Relaxed structures: Ru

The crystal structure of Ru was changed from hcp to fcc or bcc. The composition was held, and the atoms and the lattice relaxed within each structure's symmetry.

Ru (P63/mmc), relaxed in AM05 (VASP):
{"group": "P6_3/mmc", "cell": {"a": 2.686, "c": 4.235}, "sites": [["Ru", "2c", "1/3", "2/3", 0.25]]}

Ru (Fm-3m), relaxed in AM05 (VASP):
{"group": "Fm-3m", "cell": {"a": 3.761}, "sites": [["Ru", "4a", 0, 0, 0]]}

Ru (Im-3m), unstable to distortion according to a learned potential, relaxed in PBEsol (GPAW):
{"group": "Im-3m", "cell": {"a": 3.017}, "sites": [["Ru", "2a", 0, 0, 0]]}

Ru (Im-3m), unstable to distortion according to a learned potential, relaxed in AM05 (VASP):
{"group": "Im-3m", "cell": {"a": 3.011}, "sites": [["Ru", "2a", 0, 0, 0]]}
